Relaxed structures: In3GaS3Se3

Biaxial strain was applied to In3GaS3Se3 in the (0001) plane. Positive strain is tensile. The atoms and the rest of the lattice relaxed, so that the only stress is the imposed one.

In3GaS3Se3 (R3), relaxed in SOGGA (VASP):
{"group": "R3", "cell": {"a": 6.608, "c": 17.74}, "sites": [["Ga", "3a", 0, 0, 0.1436], ["In", "3a", 0, 0, 0.3631], ["In", "3a", 0, 0, 0.6481], ["In", "3a", 0, 0, 0.8505], ["S", "9b", 0.0156, 0.3704, 0.4174], ["Se", "9b", 0.0038, 0.7134, 0.2475]]}

In3GaS3Se3 (R3), relaxed in HSE06 (our DFT code):
{"group": "R3", "cell": {"a": 6.648, "c": 17.874}, "sites": [["Ga", "3a", 0, 0, 0.143], ["In", "3a", 0, 0, 0.3625], ["In", "3a", 0, 0, 0.6473], ["In", "3a", 0, 0, 0.8507], ["S", "9b", 0.0156, 0.3689, 0.4177], ["Se", "9b", 0.0032, 0.7113, 0.2477]]}

In3GaS3Se3 (R3), relaxed in HSE12 (our DFT code):
{"group": "R3", "cell": {"a": 6.632, "c": 17.826}, "sites": [["Ga", "3a", 0, 0, 0.1428], ["In", "3a", 0, 0, 0.3627], ["In", "3a", 0, 0, 0.6472], ["In", "3a", 0, 0, 0.851], ["S", "9b", 0.0156, 0.3688, 0.4177], ["Se", "9b", 0.0032, 0.7111, 0.2477]]}

In3GaS3Se3 (R3), -1% biaxial strain in the (0001) plane, relaxed in r2SCAN (our DFT code):
{"group": "R3", "cell": {"a": 6.593, "c": 18.087}, "sites": [["Ga", "3a", 0, 0, 0.8551], ["In", "3a", 0, 0, 0.1509], ["In", "3a", 0, 0, 0.3505], ["In", "3a", 0, 0, 0.6394], ["S", "9b", 0.0345, 0.347, 0.9156], ["Se", "9b", 0.0424, 0.6705, 0.4191]]}

In3GaS3Se3 (R3), -1% biaxial strain in the (0001) plane, relaxed in PBEsol (our DFT code):
{"group": "R3", "cell": {"a": 6.566, "c": 17.989}, "sites": [["Ga", "3a", 0, 0, 0.1441], ["In", "3a", 0, 0, 0.3622], ["In", "3a", 0, 0, 0.6488], ["In", "3a", 0, 0, 0.8497], ["S", "9b", 0.0153, 0.37, 0.4176], ["Se", "9b", 0.0037, 0.7124, 0.2475]]}

In3GaS3Se3 (R3), -1% biaxial strain in the (0001) plane, relaxed in HSE06 (our DFT code):
{"group": "R3", "cell": {"a": 6.581, "c": 18.027}, "sites": [["Ga", "3a", 0, 0, 0.1438], ["In", "3a", 0, 0, 0.3619], ["In", "3a", 0, 0, 0.6482], ["In", "3a", 0, 0, 0.85], ["S", "9b", 0.0152, 0.3689, 0.4177], ["Se", "9b", 0.0032, 0.7108, 0.2477]]}

In3GaS3Se3 (R3), -1% biaxial strain in the (0001) plane, relaxed in HSE12 (our DFT code):
{"group": "R3", "cell": {"a": 6.565, "c": 17.98}, "sites": [["Ga", "3a", 0, 0, 0.1436], ["In", "3a", 0, 0, 0.362], ["In", "3a", 0, 0, 0.6481], ["In", "3a", 0, 0, 0.8502], ["S", "9b", 0.0152, 0.3688, 0.4177], ["Se", "9b", 0.0032, 0.7107, 0.2477]]}

In3GaS3Se3 (R3), -1% biaxial strain in the (0001) plane, relaxed in LDA (CP2K):
{"group": "R3", "cell": {"a": 6.531, "c": 17.858}, "sites": [["Ga", "3a", 0, 0, 0.8562], ["In", "3a", 0, 0, 0.1501], ["In", "3a", 0, 0, 0.3516], ["In", "3a", 0, 0, 0.6374], ["S", "9b", 0.0373, 0.349, 0.9158], ["Se", "9b", 0.0459, 0.6701, 0.4191]]}

In3GaS3Se3 (R3), -2% biaxial strain in the (0001) plane, relaxed in r2SCAN (our DFT code):
{"group": "R3", "cell": {"a": 6.527, "c": 18.245}, "sites": [["Ga", "3a", 0, 0, 0.1457], ["In", "3a", 0, 0, 0.3597], ["In", "3a", 0, 0, 0.6506], ["In", "3a", 0, 0, 0.8482], ["S", "9b", 0.013, 0.3673, 0.4178], ["Se", "9b", 0.0041, 0.7083, 0.2475]]}

In3GaS3Se3 (R3), -2% biaxial strain in the (0001) plane, relaxed in PBEsol (our DFT code):
{"group": "R3", "cell": {"a": 6.5, "c": 18.156}, "sites": [["Ga", "3a", 0, 0, 0.855], ["In", "3a", 0, 0, 0.1512], ["In", "3a", 0, 0, 0.3502], ["In", "3a", 0, 0, 0.6387], ["S", "9b", 0.0364, 0.3479, 0.9157], ["Se", "9b", 0.0449, 0.6704, 0.4192]]}

In3GaS3Se3 (R3), -2% biaxial strain in the (0001) plane, relaxed in HSE06 (our DFT code):
{"group": "R3", "cell": {"a": 6.514, "c": 18.18}, "sites": [["Ga", "3a", 0, 0, 0.8553], ["In", "3a", 0, 0, 0.1509], ["In", "3a", 0, 0, 0.3508], ["In", "3a", 0, 0, 0.639], ["S", "9b", 0.0353, 0.3479, 0.9156], ["Se", "9b", 0.0434, 0.67, 0.4191]]}

In3GaS3Se3 (R3), -2% biaxial strain in the (0001) plane, relaxed in HSE12 (our DFT code):
{"group": "R3", "cell": {"a": 6.498, "c": 18.135}, "sites": [["Ga", "3a", 0, 0, 0.1444], ["In", "3a", 0, 0, 0.361], ["In", "3a", 0, 0, 0.6492], ["In", "3a", 0, 0, 0.8494], ["S", "9b", 0.0146, 0.3684, 0.4178], ["Se", "9b", 0.0037, 0.7101, 0.2475]]}

In3GaS3Se3 (R3), -2% biaxial strain in the (0001) plane, relaxed in LDA (CP2K):
{"group": "R3", "cell": {"a": 6.465, "c": 18.027}, "sites": [["Ga", "3a", 0, 0, 0.1447], ["In", "3a", 0, 0, 0.3618], ["In", "3a", 0, 0, 0.6494], ["In", "3a", 0, 0, 0.8489], ["S", "9b", 0.0149, 0.3703, 0.4175], ["Se", "9b", 0.0035, 0.7118, 0.2476]]}

In3GaS3Se3 (R3), -3% biaxial strain in the (0001) plane, relaxed in r2SCAN (our DFT code):
{"group": "R3", "cell": {"a": 6.46, "c": 18.416}, "sites": [["Ga", "3a", 0, 0, 0.1466], ["In", "3a", 0, 0, 0.3587], ["In", "3a", 0, 0, 0.6519], ["In", "3a", 0, 0, 0.8472], ["S", "9b", 0.0121, 0.3666, 0.4178], ["Se", "9b", 0.0043, 0.7073, 0.2474]]}

In3GaS3Se3 (R3), -3% biaxial strain in the (0001) plane, relaxed in PBEsol (our DFT code):
{"group": "R3", "cell": {"a": 6.433, "c": 18.329}, "sites": [["Ga", "3a", 0, 0, 0.854], ["In", "3a", 0, 0, 0.1522], ["In", "3a", 0, 0, 0.3489], ["In", "3a", 0, 0, 0.6398], ["S", "9b", 0.0357, 0.347, 0.9157], ["Se", "9b", 0.0439, 0.6708, 0.4193]]}

In3GaS3Se3 (R3), -3% biaxial strain in the (0001) plane, relaxed in SOGGA (VASP):
{"group": "R3", "cell": {"a": 6.409, "c": 18.257}, "sites": [["Ga", "3a", 0, 0, 0.1464], ["In", "3a", 0, 0, 0.3602], ["In", "3a", 0, 0, 0.6514], ["In", "3a", 0, 0, 0.8475], ["S", "9b", 0.0132, 0.3692, 0.4175], ["Se", "9b", 0.0044, 0.7107, 0.2473]]}

In3GaS3Se3 (R3), -3% biaxial strain in the (0001) plane, relaxed in HSE06 (our DFT code):
{"group": "R3", "cell": {"a": 6.448, "c": 18.332}, "sites": [["Ga", "3a", 0, 0, 0.8542], ["In", "3a", 0, 0, 0.152], ["In", "3a", 0, 0, 0.3497], ["In", "3a", 0, 0, 0.64], ["S", "9b", 0.0348, 0.3471, 0.9156], ["Se", "9b", 0.0424, 0.6701, 0.4191]]}

In3GaS3Se3 (R3), -3% biaxial strain in the (0001) plane, relaxed in HSE12 (our DFT code):
{"group": "R3", "cell": {"a": 6.432, "c": 18.293}, "sites": [["Ga", "3a", 0, 0, 0.1456], ["In", "3a", 0, 0, 0.3601], ["In", "3a", 0, 0, 0.6503], ["In", "3a", 0, 0, 0.8482], ["S", "9b", 0.0137, 0.368, 0.4177], ["Se", "9b", 0.0035, 0.709, 0.2476]]}

In3GaS3Se3 (R3), -3% biaxial strain in the (0001) plane, relaxed in LDA (CP2K):
{"group": "R3", "cell": {"a": 6.399, "c": 18.2}, "sites": [["Ga", "3a", 0, 0, 0.1458], ["In", "3a", 0, 0, 0.3607], ["In", "3a", 0, 0, 0.6505], ["In", "3a", 0, 0, 0.8479], ["S", "9b", 0.0139, 0.3697, 0.4175], ["Se", "9b", 0.0036, 0.7107, 0.2475]]}

In3GaS3Se3 (R3), -3% biaxial strain in the (0001) plane, other dimensions held, relaxed in r2SCAN (our DFT code):
{"group": "R3", "cell": {"a": 6.46, "c": 17.937}, "sites": [["Ga", "3a", 0, 0, 0.1461], ["In", "3a", 0, 0, 0.3605], ["In", "3a", 0, 0, 0.6508], ["In", "3a", 0, 0, 0.8484], ["S", "9b", 0.0118, 0.3673, 0.4174], ["Se", "9b", 0.0045, 0.7085, 0.2473]]}

In3GaS3Se3 (R3), -3% biaxial strain in the (0001) plane, other dimensions held, relaxed in PBEsol (our DFT code):
{"group": "R3", "cell": {"a": 6.433, "c": 17.826}, "sites": [["Ga", "3a", 0, 0, 0.8548], ["In", "3a", 0, 0, 0.151], ["In", "3a", 0, 0, 0.3504], ["In", "3a", 0, 0, 0.6375], ["S", "9b", 0.0366, 0.3467, 0.9162], ["Se", "9b", 0.045, 0.6706, 0.4193]]}

In3GaS3Se3 (R3), -3% biaxial strain in the (0001) plane, other dimensions held, relaxed in HSE06 (our DFT code):
{"group": "R3", "cell": {"a": 6.448, "c": 17.875}, "sites": [["Ga", "3a", 0, 0, 0.8549], ["In", "3a", 0, 0, 0.1507], ["In", "3a", 0, 0, 0.3505], ["In", "3a", 0, 0, 0.6382], ["S", "9b", 0.0353, 0.3468, 0.916], ["Se", "9b", 0.0436, 0.6706, 0.4193]]}

In3GaS3Se3 (R3), -3% biaxial strain in the (0001) plane, other dimensions held, relaxed in HSE12 (our DFT code):
{"group": "R3", "cell": {"a": 6.432, "c": 17.827}, "sites": [["Ga", "3a", 0, 0, 0.145], ["In", "3a", 0, 0, 0.3618], ["In", "3a", 0, 0, 0.6495], ["In", "3a", 0, 0, 0.8494], ["S", "9b", 0.0135, 0.3685, 0.4174], ["Se", "9b", 0.0041, 0.7102, 0.2474]]}

In3GaS3Se3 (R3), -3% biaxial strain in the (0001) plane, other dimensions held, relaxed in LDA (CP2K):
{"group": "R3", "cell": {"a": 6.399, "c": 17.694}, "sites": [["Ga", "3a", 0, 0, 0.145], ["In", "3a", 0, 0, 0.3631], ["In", "3a", 0, 0, 0.649], ["In", "3a", 0, 0, 0.8491], ["S", "9b", 0.0136, 0.3705, 0.417], ["Se", "9b", 0.0033, 0.7118, 0.2476]]}
